Relaxed structures: CaF2

A uniaxial stress strained CaF2 along [001]. Positive strain is tensile. The atoms and the rest of the lattice relaxed, so that the only stress is the imposed one.

CaF2 (Fm-3m), +2% uniaxial strain along [001], relaxed in PBEsol (VASP):
{"group": "I4/mmm", "cell": {"a": 3.82, "c": 5.535}, "sites": [["Ca", "2a", 0, 0, 0], ["F", "4d", 0, 0.5, 0.25]]}

CaF2 (Fm-3m), +3% uniaxial strain along [001], relaxed in PBEsol (VASP):
{"group": "I4/mmm", "cell": {"a": 3.812, "c": 5.589}, "sites": [["Ca", "2a", 0, 0, 0], ["F", "4d", 0, 0.5, 0.25]]}

CaF2 (Fm-3m), +3% uniaxial strain along [001], other dimensions held, relaxed in PBEsol (VASP):
{"group": "I4/mmm", "cell": {"a": 3.837, "c": 5.589}, "sites": [["Ca", "2a", 0, 0, 0], ["F", "4d", 0, 0.5, 0.25]]}
